Computed properties of Ta3Si5Ge8 (Pmm2)

This crystal was built from Sn3Si5Ge8 (Pmm2; itself made from SiGe by substitution) by replacing Sn by Ta.

Method
GPAW relaxed the cell in PBE, with GPAW's PBE PAW data sets, plane waves to 550 eV, Gaussian smearing of 0.1 eV. That geometry also served for r2SCAN (VASP). A copy was also relaxed with the machine-learned potential PET-MAD-S 1.6.

Computing times, on virtual CPUs of a shared server
Method | k-points | One run
PBE (GPAW) | 8×4×3 | 2.1 min on 8 CPUs
r2SCAN (VASP) | 8×4×3 | not given
PET-MAD-S 1.6 | n/a | under 1 s on 1 CPU
One run is the wall time to compute the 16-atom cell from scratch, at fixed geometry with those k-points, plus any analysis of its bands, orbitals and charges, which differs between methods.

A machine-learned potential finds that this structure, once disturbed, distorts and gains at least 274 meV per atom. The density of states is a broadened average over interpolated bands, and can be 20% or more from the value at the Fermi level itself.

Structure
The crystal is orthorhombic (Pmm2). Its primitive cell in POSCAR format:
Ta3Si5Ge8
1.0
3.894 0 0
0 -7.7362 0
0 0 -11.9881
Si Ge Ta
5 8 3
Direct
0.5 0 0.7316
0 0.2634 0.5043
0 0.7366 0.5043
0.5 0 0.2997
0.5 0.5 0.7543
0.5 0.2368 0.8626
0 0 0.6105
0.5 0.2901 0.3839
0.5 0.7099 0.3839
0 0 0.1847
0 0.5 0.0701
0.5 0.7632 0.8626
0 0.5 0.6351
0 0.181 0.001
0.5 0.5 0.2103
0 0.819 0.001

Stability
At 0 K, PET-MAD-S 1.6 finds it unstable, with imaginary vibration at the zone centre (down to 59i cm⁻¹). In PBE it is unstable against its elements.

Properties
Property | PBE | PET-MAD-S 1.6 | r2SCAN
Formation energy (eV/atom) | 0.464 | 0.458 | n/a
Volume per atom (Å³) | 22.57 | 22.11 | n/a
Density of states within 0.4 eV of E_F (states/eV per atom) | 0.57 | n/a | 0.49

It has no band gap in PBE, and the states at the Fermi level are mainly Ta d.